Mg6SSeTe4 (P3m1)

This crystal was modelled from Cd6SSeTe4 (P3m1; itself made from CdTe by substitution) by replacing Cd by Mg.

How was it computed?
Structure relaxed by r2SCAN in the program VASP. Also run on that structure: the hybrid HSE06 (VASP). Relaxed separately: PBEsol (VASP).

Computing times, on virtual CPUs of a shared Intel Xeon server
Method | k-points | One run
r2SCAN (VASP) | 9×9×2 | 3.1 min on 8 CPUs
PBEsol (VASP) | 9×9×2 | 2.7 min on 2 CPUs
MS0 (VASP) | 9×9×2 | 9.5 min on 2 CPUs
HSE06 (VASP) | 5×5×1 | 3.6 min on 8 CPUs
One run is the wall time to compute the 12-atom cell from scratch, at fixed geometry with those k-points, plus any analysis of its bands, orbitals and charges, which differs between methods.

Spin-orbit coupling is left out of the properties listed below, though the crystal holds Te. The formation energy's elemental references include the S8 molecule.

Where are the atoms?
data_Mg6SSeTe4
_symmetry_space_group_name_H-M 'P3m1'
_symmetry_Int_Tables_number 156
_cell_length_a 4.424
_cell_length_b 4.424
_cell_length_c 21.519
_cell_angle_alpha 90
_cell_angle_beta 90
_cell_angle_gamma 120
loop_
_atom_site_label
_atom_site_fract_x
_atom_site_fract_y
_atom_site_fract_z
S1 0.3333 0.6667 0.8026
Se1 0.6667 0.3333 0.9473
Mg1 0.3333 0.6667 0.9786
Mg2 0.6667 0.3333 0.1564
Mg3 0.3333 0.6667 0.3339
Mg4 0.6667 0.3333 0.5115
Mg5 0.3333 0.6667 0.6897
Mg6 0.6667 0.3333 0.8283
Te1 0.3333 0.6667 0.1091
Te2 0.6667 0.3333 0.2867
Te3 0.3333 0.6667 0.4642
Te4 0.6667 0.3333 0.6417

What does the calculation predict?
Method | Band gap (eV) | Formation energy (eV/atom) | Volume per atom (Å³) | Harmonic-mean electron mass (m_e)
r2SCAN | 2.41 | −1.188 | 30.40 | 0.279
HSE06 | 2.67 | n/a | n/a | n/a
PBEsol | 1.73 | −0.955 | 30.14 | 0.227

In r2SCAN the gap is direct; the valence edge is mainly Te p; the conduction edge is mainly Mg s and S s.

What is known of its stability?
At 0 K, the machine-learned potential MACE-MPA-0 finds no imaginary vibration in a supercell of 48 atoms.